Computed properties of LaZnGa (C2/m)

This crystal was derived from LaZnAl (Imm2) by replacing Al by Ga, then relaxing it anew from a structure of space group C2/m.

How was it computed?
Structure relaxed by r2SCAN in a DFT program. Also run on that structure: the hybrid HISS+SOC. Relaxed separately: PBEsol and the machine-learned potential PET-OMat-S.

Computing times, on virtual CPUs of a shared AMD EPYC server
Method | k-points | One run
r2SCAN | 10×10×7 | 2.1 min on 1 CPU
PBEsol | 10×10×7 | 96 s on 1 CPU
HSE06 | 8×8×6 | 2.7 min on 6 CPUs
HISS+SOC | 8×8×6 | 6.2 min on 16 CPUs
PET-OMat-S | n/a | under 1 s on 1 CPU
One run is the wall time to compute the 6-atom cell from scratch, at fixed geometry with those k-points, plus any analysis of its bands, orbitals and charges, which differs between methods.

HISS+SOC tends to make a metal's bands too wide and its moments too large, so a GGA is often nearer to measurement. HISS is a doubly range-separated hybrid on PBE, with exact exchange only at middle range. The density of states is a broadened average over interpolated bands, and can be 20% or more from the value at the Fermi level itself.

What does the calculation predict?
Formation energy (eV/atom): r2SCAN gives −0.613, PBEsol gives −0.552, PET-OMat-S gives −0.558
Volume per atom (Å³): r2SCAN gives 22.52, PBEsol gives 21.63, PET-OMat-S gives 22.88
Bulk modulus (GPa): PBEsol gives 63, PET-OMat-S gives 51
Density of states at E_F (states/eV per atom): r2SCAN gives 0.39, PBEsol gives 0.49, HISS+SOC gives 0.31
Shear modulus (GPa): PBEsol gives 43, PET-OMat-S gives 36
Debye temperature from elasticity (K): PBEsol gives 293, PET-OMat-S gives 270

It has no band gap in r2SCAN, and the states at the Fermi level are mainly La d. It has none in HSE06 or HISS+SOC either.

What is known of its stability?
At 0 K, PET-OMat-S finds no imaginary vibration in a supercell of 48 atoms.

Where are the atoms?
The crystal is monoclinic, C2/m (No. 12), with a = 10.719 Å, b = 4.630 Å, c = 7.604 Å, β = 134.3°. Its sites are Ga 4i (0.0541, 0, 0.393); Zn 4i (0.5576, 0, 0.221); La 4i (0.2478, 0, 0.215).